Crystal record: ZrTiGe (R3m)

This crystal was built from ZrTiC (R3m; itself made from Ti2C by substitution) by replacing C by Ge.

How was it computed?
r2SCAN: meta-GGA DFT (our DFT code), gave the structure
PBEsol: plane-wave DFT (our DFT code), relaxed for itself
LDA: plane-wave DFT (VASP), relaxed for itself

Computing times, on virtual CPUs of a shared Intel Xeon (Granite Rapids) server
Method | k-points | One run
r2SCAN (our DFT code) | 12×12×12 | 2.2 min on 1 CPU
r2SCAN (VASP) | 12×12×12 | not given
PBEsol (our DFT code) | 12×12×12 | 90 s on 1 CPU
LDA (VASP) | 12×12×12 | not given
SCAN (GPAW) | 12×12×12 | not given
One run is the wall time to compute the 3-atom cell from scratch, at fixed geometry with those k-points, plus any analysis of its bands, orbitals and charges, which differs between methods.

A machine-learned potential finds that this structure, once disturbed, distorts and gains at least 234 meV per atom. The density of states is a broadened average over interpolated bands, and can be 20% or more from the value at the Fermi level itself. The Fermi velocity is from interpolated bands, which at times puts it 10 to 20% too low.

Where are the atoms?
The crystal is trigonal (R3m). Its primitive cell in extended XYZ format, in Å:
3
Lattice="-3.7259 0 0 1.8629 -3.2267 0 1.8629 1.0756 5.0571" pbc="T T T"
Ge -1.863 -1.076 2.411
Ti 0 -2.151 1.146
Zr 0 0 4.029

What does the calculation predict?
Property | r2SCAN | PBEsol | LDA
Formation energy (eV/atom) | −0.285 | −0.269 | −0.270
Volume per atom (Å³) | 20.27 | 19.62 | 19.19
Bulk modulus (GPa) | n/a | 104 | n/a
Density of states at E_F (states/eV per atom) | 0.49 | 0.50 | 0.49
Shear modulus (GPa) | n/a | 33 | n/a
Debye temperature from elasticity (K) | n/a | 290 | n/a
Highest phonon at Γ (cm⁻¹) | n/a | 285 | n/a
Mean Fermi velocity (10⁵ m/s) | 2.3 | 2.2 | 2.2

It has no band gap in r2SCAN, and the states at the Fermi level are mainly Ti d and Zr d. The machine-learned potential MACE-MPA-0 has no result, as it relaxes the crystal to another structure.

What is known of its stability?
At 0 K, PBEsol finds no imaginary vibration at the zone centre.